Sr5Fe2Cr3O14 (P-3m1)

The starting structure is that of Ba5Cr5O14 (C2/m), with the Cr on one of its sites replaced by Fe, and Ba replaced by Sr.

Method
VASP relaxed the atoms and the lattice in PBE+U, with PBE PAW potentials (O, Cr_pv, Fe_pv, Sr_sv), a 520 eV cutoff, Gaussian smearing of 0.05 eV, U = 3.7 eV on Cr d, U = 5.3 eV on Fe d and 5×5×2 k-points along the computed cell's own vectors. r2SCAN was run once at that geometry, with no U, from the same starting spins. Its potential for Cr has the 3p shell in the core. The spins are collinear and spin–orbit coupling is left out, so no moment has an orbital part. An atom's moment is the part within a sphere round it, so the atoms' moments needn't add up to the cell's. In a test, such moments on V to Ni lay typically 0.2 to 0.4 μB from measured ordered moments. In a test, a search of spin orders like the one below ended with antiparallel spins for three in four known antiferromagnets, and with parallel ones for seven in eight ferromagnets.

Computing times, on virtual CPUs of a shared Intel Xeon server
Method | k-points | Work | Runs | Total CPU time
PBE+U (VASP) | 5×5×2 | 1 cell of 24 atoms, relaxed | 13 | 5.6 h
r2SCAN (VASP) | 5×5×2 | 1 cell of 24 atoms, fixed geometry | 1 | 64 min
A total includes any relaxation, mostly from another method's geometry, and further runs for band edges, spin states, other properties or references, whose cells and meshes can differ.

In a metal, r2SCAN tends to overstate moments. The PBE+U formation energy is against the pure elements, each relaxed by the same method but with no U on Cr or Fe. It includes the fitted corrections of Wang et al. (2021) that the Materials Project uses: −0.687 eV for each O, −1.999 eV for each Cr and −2.256 eV for each Fe. In a test on known compounds, such values lay typically 0.05 eV per atom from measured enthalpies, and over 0.18 in one case of ten. It doesn't show whether the crystal is stable against other compounds.

Structure
The crystal is trigonal, P-3m1 (No. 164), with a = 5.676 Å, c = 11.764 Å. These and the sites are of the conventional cell, and the computed one has 24 atoms.

Element | Site | Position | Spin moment in PBE+U (μB) | Spin moment in r2SCAN (μB)
O | 2d | 2/3, 1/3, 0.0234 | 0.07 | 0.03
O | 6i | 0.1651, 0.3302, 0.1779 | 0.07 | 0.05
O | 6i | 0.3169, 0.1584, 0.3944 | 0.14 | 0.14
Cr | 2d | 1/3, 2/3, 0.1211 | −1.58 | −1.31
Cr | 1b | 0, 0, 1/2 | −2.75 | −2.58
Fe | 2c | 0, 0, 0.2860 | 4.21 | 3.95
Sr | 1a | 0, 0, 0 | 0.00 | 0.00
Sr | 2d | 2/3, 1/3, 0.2392 | 0.00 | 0.00
Sr | 2d | 1/3, 2/3, 0.4374 | 0.01 | 0.01

Results
Property | Method and value
Net spin moment of the 24-atom cell | PBE+U gives 4.00 μB, r2SCAN gives 4.00 μB
Formation energy | PBE+U gives −2.501 eV/atom
Volume | PBE+U gives 13.68 Å³ per atom

In PBE+U the state given has antiparallel spins that don't cancel, and no gap or one of under 0.1 eV. Its spins started with sizes of 4 μB on Cr and 5 μB on Fe. The crystal was first relaxed from a start with parallel spins, and two other patterns of signs were then tried at that geometry. The lower lay 37 meV per atom of Cr or Fe below the first state, so it was relaxed in its turn and is the one given. The first had parallel spins, with a net moment of 16.00 μB for this cell. An order that wasn't tried may lie lower. The relaxation kept the symmetry of the atoms and their starting spins. Any distortions of under 0.02 Å were then averaged out. The crystal started in the space group C2/m and ended in P-3m1. That change may belong to this one state at 0 K, and need not be seen in a sample.